Relaxed structures: VNi3

In VNi3, a fraction x of the V atoms was replaced by Fe. Every composition used one cell of 12 atoms with 3 of these sites, and the atoms and the lattice relaxed.

V2FeNi9 (Immm), spin-polarized, relaxed in PBEsol (our DFT code):
{"group": "Immm", "cell": {"a": 3.476, "b": 7.047, "c": 10.48}, "sites": [["Fe", "2a", 0, 0, 0], ["Ni", "2d", 0, 0.5, 0], ["Ni", "4h", 0, 0.2501, 0.5], ["Ni", "4j", 0, 0.5, 0.331], ["Ni", "8l", 0, 0.2503, 0.1658], ["V", "4i", 0, 0, 0.3322]]}

V2FeNi9 (Immm), spin-polarized, relaxed in N12 (VASP):
{"group": "Immm", "cell": {"a": 3.479, "b": 7.052, "c": 10.49}, "sites": [["Fe", "2a", 0, 0, 0], ["Ni", "2d", 0, 0.5, 0], ["Ni", "4h", 0, 0.25, 0.5], ["Ni", "4j", 0, 0.5, 0.331], ["Ni", "8l", 0, 0.2503, 0.1657], ["V", "4i", 0, 0, 0.3322]]}

VFe2Ni9 (Immm), spin-polarized, relaxed in PBEsol (our DFT code):
{"group": "Immm", "cell": {"a": 3.483, "b": 6.996, "c": 10.477}, "sites": [["Fe", "4i", 0, 0, 0.1664], ["Ni", "2b", 0, 0.5, 0.5], ["Ni", "4g", 0, 0.2491, 0], ["Ni", "4j", 0, 0.5, 0.1645], ["Ni", "8l", 0, 0.2506, 0.3331], ["V", "2c", 0, 0, 0.5]]}
